Relaxed structures: KHfO3

Films of KHfO3 were cut with (001), (010) or (110) faces. Each has the bulk's composition, and bare surfaces. Indices refer to the conventional cell of the ordered crystal (C2/c). The in-plane lattice was held at the bulk's, and all atoms relaxed.

KHfO3 (C2/c), relaxed in PBEsol (GPAW):
{"group": "C2/c", "cell": {"a": 10.326, "b": 11.439, "c": 5.535, "beta": 92.06}, "sites": [["Hf", "4e", 0, 0.2931, 0.25], ["Hf", "4e", 0, 0.422, 0.75], ["K", "8f", 0.1737, 0.0954, 0.868], ["O", "8f", 0.0635, 0.1222, 0.3212], ["O", "8f", 0.104, 0.4278, 0.426], ["O", "8f", 0.1067, 0.3101, 0.946]]}

The (001) surface of KHfO3 (C2/c), 8.3 Å film, relaxed in r2SCAN (VASP):
30
Lattice="7.7045 -0.0377 0 -0.8034 7.6626 0 0 0 20.674" pbc="T T F"
O 4.132 3.478 6.563
O 2.839 6.515 6.667
K 2.018 0.743 7.068
O 7.006 1.259 7.277
Hf 3.038 4.898 7.513
Hf 5.194 2.209 7.692
K 6.678 5.837 8.253
O 6.235 0.519 8.359
O 1.365 4.655 8.575
O 3.652 2.072 8.944
O 5.882 3.44 8.991
O 3.773 5.312 9.393
K 0.488 2.28 9.716
O 0.925 7.369 9.942
Hf 4.334 3.4 10.337
Hf 1.914 5.59 10.337
O 0.045 6.397 10.732
K 5.065 7.337 10.958
O 2.375 3.767 11.281
O 4.447 1.855 11.683
O 5.587 4.21 11.73
O 2.79 6.229 12.099
O 7.39 1.794 12.315
K 2.141 0.825 12.421
Hf 5.604 2.662 12.982
Hf 2.714 4.54 13.161
O 6.729 0.953 13.397
K 6.747 5.968 13.606
O 1.085 4.577 14.007
O 4.235 3.593 14.111

The (001) surface of KHfO3 (C2/c), 8.3 Å film, relaxed in PBEsol (GPAW):
30
Lattice="7.7047 -0.01 0 -0.7759 7.6655 0 0 0 20.674" pbc="T T F"
O 4.075 3.421 6.525
O 2.761 6.465 6.624
K 2.053 0.753 7.046
O 7.038 1.269 7.316
Hf 3.017 4.858 7.511
Hf 5.21 2.227 7.681
O 6.22 0.503 8.314
K 6.722 5.863 8.273
O 1.351 4.619 8.6
O 3.678 2.06 8.96
O 5.894 3.494 8.968
O 3.782 5.334 9.375
K 0.468 2.305 9.731
O 0.92 7.391 9.95
Hf 4.34 3.423 10.337
Hf 1.928 5.607 10.337
O 0.052 6.432 10.724
K 5.068 7.387 10.943
O 2.384 3.789 11.299
O 4.424 1.87 11.706
O 5.63 4.218 11.714
O 2.853 6.279 12.074
K 2.149 0.811 12.401
O 7.433 1.843 12.36
Hf 5.617 2.676 12.993
Hf 2.781 4.598 13.163
O 6.752 0.953 13.357
K 6.769 5.964 13.628
O 1.157 4.692 14.05
O 4.316 3.687 14.149

The (010) surface of KHfO3 (C2/c), 11.4 Å film, relaxed in r2SCAN (VASP):
40
Lattice="5.5155 -0.0121 0 -0.4546 10.274 0 0 0 23.4182" pbc="T T F"
O 2.439 0.993 6.42
O -0.136 9.275 6.42
Hf 4.137 -0.009 6.556
K 3.072 3.646 7.467
K 4.747 6.61 7.467
O 0.67 4.541 7.568
O 1.633 5.727 7.568
Hf 1.379 -0.003 7.812
O 5.045 1.038 7.909
O 2.774 9.218 7.909
O 2.308 1.019 9.496
O -0.005 9.249 9.496
Hf 4.137 -0.009 9.71
K 0.55 3.478 9.885
K 1.753 6.79 9.885
O 3.514 4.473 10.394
O 4.305 5.783 10.394
O 5.179 1.075 10.933
O 2.64 9.181 10.933
Hf 1.379 -0.003 11.119
Hf 3.909 5.128 12.3
O 0.109 4.05 12.485
O 2.194 6.218 12.485
O 1.774 0.652 13.024
O 0.529 9.616 13.024
K 4.738 1.647 13.533
K 3.081 8.609 13.533
Hf 1.152 5.134 13.709
O 2.98 4.106 13.922
O 4.839 6.15 13.922
O 0.243 4.087 15.509
O 2.06 6.181 15.509
Hf 3.909 5.128 15.606
O 4.618 0.584 15.851
O 3.201 9.672 15.851
K 2.217 1.479 15.951
K 0.087 8.789 15.951
Hf 1.152 5.134 16.862
O 2.85 4.132 16.998
O 4.969 6.124 16.998

The (010) surface of KHfO3 (C2/c), 11.4 Å film, relaxed in PBEsol (GPAW):
40
Lattice="5.5346 0.017 0 -0.4018 10.3177 0 0 0 23.4182" pbc="T T F"
O 2.442 1.035 6.459
O -0.076 9.291 6.459
Hf 4.151 0.013 6.568
K 3.056 3.653 7.481
K 4.844 6.691 7.481
O 0.718 4.59 7.613
O 1.648 5.737 7.613
Hf 1.384 0.004 7.836
O 5.062 1.082 7.93
O 2.838 9.261 7.93
O 2.313 1.045 9.525
O 0.052 9.281 9.525
Hf 4.151 0.013 9.722
K 0.52 3.472 9.894
K 1.846 6.854 9.894
O 3.569 4.522 10.359
O 4.332 5.822 10.359
O 5.192 1.121 10.952
O 2.708 9.222 10.952
Hf 1.384 0.004 11.133
Hf 3.95 5.172 12.285
O 0.142 4.055 12.466
O 2.224 6.272 12.466
O 1.765 0.654 13.059
O 0.6 9.672 13.059
K 4.814 1.704 13.524
K 3.086 8.639 13.524
Hf 1.183 5.163 13.697
O 3.021 4.131 13.893
O 4.879 6.212 13.893
O 0.272 4.094 15.489
O 2.094 6.232 15.489
Hf 3.95 5.172 15.582
O 4.616 0.586 15.805
O 3.284 9.757 15.805
K 2.277 1.523 15.937
K 0.088 8.803 15.937
Hf 1.183 5.163 16.85
O 2.892 4.141 16.959
O 5.008 6.203 16.959

The (110) surface of KHfO3 (C2/c), 7.7 Å film, relaxed in r2SCAN (VASP):
20
Lattice="5.5155 -0.0081 0 -0.2273 7.7011 0 0 0 19.7454" pbc="T T F"
O 4.22 0.895 6.905
K 3.419 5.901 7.035
O 2.461 3.51 7.538
O 3.472 0.51 8.174
Hf 4.074 2.476 8.231
K 0.654 7.403 8.35
O 5.046 4.408 8.537
O 0.329 1.987 9.113
Hf 1.36 3.648 9.188
O 2.322 5.556 9.703
O 3.182 2.909 10.043
Hf 4.143 4.816 10.557
O 5.174 6.478 10.632
O 0.457 4.057 11.209
K 4.85 1.062 11.395
Hf 1.43 5.989 11.514
O 2.258 0.254 11.572
O 3.043 4.955 12.207
K 2.084 2.564 12.711
O 1.283 7.57 12.84

The (110) surface of KHfO3 (C2/c), 7.7 Å film, relaxed in PBEsol (GPAW):
20
Lattice="5.5346 0.0114 0 -0.2009 7.7021 0 0 0 19.7454" pbc="T T F"
O 4.241 0.879 6.931
K 3.46 5.914 7.079
O 2.487 3.543 7.525
O 3.482 0.524 8.175
Hf 4.103 2.497 8.224
K 0.703 7.425 8.38
O 5.07 4.436 8.537
O 0.346 1.981 9.119
Hf 1.379 3.661 9.189
O 2.347 5.574 9.698
O 3.205 2.912 10.048
Hf 4.173 4.825 10.556
O 5.207 6.505 10.627
O 0.482 4.05 11.209
K 4.849 1.061 11.365
Hf 1.449 5.989 11.521
O 2.271 0.261 11.57
O 3.065 4.943 12.221
K 2.093 2.572 12.666
O 1.311 7.607 12.815
